Relaxed structures: C

In pure C, a fraction x of the C atoms was replaced by Si. Every composition used one cell of 8 atoms, and the atoms and the lattice relaxed.

Si5C3 (P3m1), relaxed in PBE (VASP):
{"group": "P3m1", "cell": {"a": 3.207, "c": 11.116}, "sites": [["C", "1a", 0, 0, 0.5807], ["C", "1a", 0, 0, 0.9045], ["C", "1b", "1/3", "2/3", 0.3566], ["Si", "1a", 0, 0, 0.0752], ["Si", "1a", 0, 0, 0.4102], ["Si", "1b", "1/3", "2/3", 0.1863], ["Si", "1c", "2/3", "1/3", 0.6362], ["Si", "1c", "2/3", "1/3", 0.8503]]}

Si7C (P3m1), relaxed in PBE (VASP):
{"group": "P3m1", "cell": {"a": 3.678, "c": 12.215}, "sites": [["C", "1a", 0, 0, 0.4113], ["Si", "1a", 0, 0, 0.0996], ["Si", "1a", 0, 0, 0.5683], ["Si", "1a", 0, 0, 0.907], ["Si", "1b", "1/3", "2/3", 0.1713], ["Si", "1b", "1/3", "2/3", 0.3655], ["Si", "1c", "2/3", "1/3", 0.642], ["Si", "1c", "2/3", "1/3", 0.8351]]}
